Relaxed structures: GaAlO3

Hydrostatic pressure was applied to GaAlO3. The atoms and the lattice relaxed at each pressure.

GaAlO3 (R-3), at 4 GPa, relaxed in PBE (Quantum ESPRESSO):
{"group": "R-3", "cell": {"a": 4.907, "c": 13.318}, "sites": [["Al", "6c", 0, 0, 0.151], ["Ga", "6c", 0, 0, 0.3593], ["O", "18f", 0.0111, 0.3104, 0.753]]}

GaAlO3 (R-3), at 8 GPa, relaxed in PBE (Quantum ESPRESSO):
{"group": "R-3", "cell": {"a": 4.882, "c": 13.233}, "sites": [["Al", "6c", 0, 0, 0.1509], ["Ga", "6c", 0, 0, 0.3592], ["O", "18f", 0.0113, 0.7008, 0.7529]]}

GaAlO3 (R-3), at 12 GPa, relaxed in PBE (Quantum ESPRESSO):
{"group": "R-3", "cell": {"a": 4.858, "c": 13.153}, "sites": [["Al", "6c", 0, 0, 0.1509], ["Ga", "6c", 0, 0, 0.3592], ["O", "18f", 0.0115, 0.3107, 0.7528]]}
